Relaxed structures: ScInN2

In ScInN2, a fraction x of the In atoms was replaced by Al. Every composition used one cell of 12 atoms with 3 of these sites, and the atoms and the lattice relaxed.

Sc3Al2InN6 (C2/m), relaxed in LDA (VASP):
{"group": "C2/m", "cell": {"a": 13.44, "b": 3.093, "c": 6.115, "beta": 103.95}, "sites": [["Al", "4i", 0.1698, 0, 0.8333], ["In", "2b", 0, 0.5, 0], ["N", "4i", 0.0079, 0, 0.7468], ["N", "4i", 0.1682, 0.5, 0.5879], ["N", "4i", 0.1752, 0.5, 0.0692], ["Sc", "2d", 0, 0.5, 0.5], ["Sc", "4i", 0.1681, 0, 0.3278]]}

ScAlN2 (C2/m), relaxed in LDA (VASP):
{"group": "C2/m", "cell": {"a": 13.254, "b": 2.99, "c": 5.957, "beta": 103.1}, "sites": [["Al", "2b", 0, 0.5, 0], ["Al", "4i", 0.1655, 0, 0.8345], ["N", "4i", 0.0038, 0, 0.7684], ["N", "4i", 0.1667, 0.5, 0.0639], ["N", "4i", 0.1668, 0.5, 0.5949], ["Sc", "2d", 0, 0.5, 0.5], ["Sc", "4i", 0.1668, 0, 0.3227]]}
